Relaxed structures: CuInSn2P4

Shear strain was applied to CuInSn2P4 between [100] and [001]. The strain is the decrease of the right angle between them, in hundredths of a radian. Only the atoms relaxed in the strained cells.

CuInSn2P4 (I-4), +1.2% shear strain between [100] and [001], relaxed in PBEsol (GPAW):
8
Lattice="-2.8129 5.6746 -2.847 2.8812 5.7088 2.847 2.8129 -5.6746 -2.847" pbc="T T T"
Sn 0.017 2.846 -2.852
P 4.144 -1.286 -1.519
P 1.533 1.319 -1.536
P -1.279 4.371 -1.317
P 1.365 7.013 -1.299
In 2.864 2.863 -0.007
Cu 0.034 5.692 -0.008
Sn 2.881 5.709 2.844

CuInSn2P4 (I-4), +2.4% shear strain between [100] and [001], relaxed in PBEsol (GPAW):
8
Lattice="-2.7787 5.6575 -2.847 2.9153 5.7259 2.847 2.7787 -5.6575 -2.847" pbc="T T T"
Sn 0.035 2.845 -2.857
P 4.136 -1.26 -1.513
P 1.541 1.326 -1.53
P -1.252 4.362 -1.311
P 1.407 7.023 -1.293
In 2.881 2.881 -0.014
Cu 0.068 5.692 -0.017
Sn 2.914 5.726 2.841

CuInSn2P4 (I-4), +3.6% shear strain between [100] and [001], relaxed in PBEsol (GPAW):
8
Lattice="-2.7446 5.6405 -2.847 2.9495 5.7429 2.847 2.7446 -5.6405 -2.847" pbc="T T T"
Sn 0.052 2.845 -2.862
P 4.127 -1.234 -1.507
P 1.55 1.333 -1.524
P -1.226 4.353 -1.305
P 1.449 7.033 -1.287
In 2.898 2.898 -0.021
Cu 0.103 5.691 -0.026
Sn 2.948 5.743 2.838
